Relaxed structures: LiCoMnO4

In LiCoMnO4, one Mn atom in 4 was replaced by V or Fe. All runs used one cell of 28 atoms, in which the atoms and the lattice relaxed.

LiCoMnO4 (Imma), spin-polarized, relaxed in PBE (Quantum ESPRESSO):
{"group": "Imma", "cell": {"a": 5.74, "b": 5.762, "c": 8.018}, "sites": [["Co", "4a", 0, 0, 0], ["Li", "4e", 0, 0.25, 0.6244], ["Mn", "4c", 0.25, 0.25, 0.25], ["O", "8h", 0, 0.0282, 0.2398], ["O", "8i", 0.2206, 0.25, 0.013]]}

V substituting for Mn in LiCoMnO4 (Imma), 1 in 4, spin-polarized, relaxed in PBE (Quantum ESPRESSO):
{"group": "P2/m", "cell": {"a": 5.779, "b": 5.777, "c": 7.97, "beta": 90.75}, "sites": [["Co", "4o", 0.2468, 0.25, 0.2487], ["Li", "2m", 0.2575, 0, 0.8745], ["Li", "2n", 0.2525, 0.5, 0.623], ["Mn", "1c", 0, 0, 0.5], ["Mn", "1e", 0.5, 0.5, 0], ["Mn", "1g", 0.5, 0, 0.5], ["O", "2m", 0.0272, 0, 0.2613], ["O", "2m", 0.465, 0, 0.2624], ["O", "2n", 0.0245, 0.5, 0.2397], ["O", "2n", 0.4652, 0.5, 0.2395], ["O", "4o", 0.2498, 0.2202, 0.4898], ["O", "4o", 0.2544, 0.2768, 0.0064], ["V", "1b", 0, 0.5, 0]]}

Fe substituting for Mn in LiCoMnO4 (Imma), 1 in 4, spin-polarized, relaxed in PBE (Quantum ESPRESSO):
{"group": "P2/m", "cell": {"a": 5.724, "b": 5.757, "c": 8.006, "beta": 90.16}, "sites": [["Co", "4o", 0.2491, 0.2507, 0.2488], ["Fe", "1b", 0, 0.5, 0], ["Li", "2m", 0.25, 0, 0.8751], ["Li", "2n", 0.25, 0.5, 0.6259], ["Mn", "1c", 0, 0, 0.5], ["Mn", "1e", 0.5, 0.5, 0], ["Mn", "1g", 0.5, 0, 0.5], ["O", "2m", 0.0278, 0, 0.2626], ["O", "2m", 0.4703, 0, 0.2628], ["O", "2n", 0.0288, 0.5, 0.2363], ["O", "2n", 0.4701, 0.5, 0.2371], ["O", "4o", 0.2493, 0.2782, 0.0102], ["O", "4o", 0.2499, 0.2221, 0.4893]]}
